Cd4S3Te (C2/c)

This crystal was built from Pb4S3Te (Pmmm; itself made from PbS by substitution) by rearranging the S and Te atoms into a pattern of space group C2/c, then replacing Pb by Cd.

VASP relaxed the cell in PBEsol, with PBE PAW potentials (S, Cd, Te), a 500 eV cutoff, Gaussian smearing of 0.1 eV. That geometry also served for r2SCAN (VASP). A copy was also relaxed with the machine-learned potential PET-OMat-S.

Computing times, on virtual CPUs of a shared Intel Xeon server
Method | k-points | One run
PBEsol (VASP) | 5×5×5 | 2.2 min on 8 CPUs
r2SCAN (VASP) | 5×5×5 | 5.1 min on 8 CPUs
MVS (VASP) | 5×5×5 | 4.2 min on 8 CPUs
PET-OMat-S | n/a | under 1 s on 1 CPU
One run is the wall time to compute the 16-atom cell from scratch, at fixed geometry with those k-points, plus any analysis of its bands, orbitals and charges, which differs between methods.

The formation energy's elemental references include the S8 molecule. The density of states is a broadened average over interpolated bands, and can be 20% or more from the value at the Fermi level itself.

data_Cd4S3Te
_symmetry_space_group_name_H-M 'C2/c'
_symmetry_Int_Tables_number 15
_cell_length_a 7.881
_cell_length_b 15.784
_cell_length_c 6.804
_cell_angle_alpha 90
_cell_angle_beta 125.02
_cell_angle_gamma 90
loop_
_atom_site_label
_atom_site_fract_x
_atom_site_fract_y
_atom_site_fract_z
S1 0 0.6927 0.25
S2 0 0.1874 0.25
S3 0 0.0632 0.75
Te1 0 0.436 0.25
Cd1 0.2218 0.0688 0.2231
Cd2 0.262 0.307 0.2502

Method | Formation energy (eV/atom) | Volume per atom (Å³) | Density of states within 0.4 eV of E_F (states/eV per atom)
PBEsol | −0.436 | 21.66 | 0.25
PET-OMat-S | −0.429 | 22.96 | n/a
r2SCAN | n/a | n/a | 0.14

It has no band gap in PBEsol, and the states at the Fermi level are mainly S p and Te p. MVS in the program VASP disagrees on the band gap, giving 0.56 eV.

At 0 K, PET-OMat-S finds it unstable, with imaginary vibration at the zone centre (down to 40i cm⁻¹).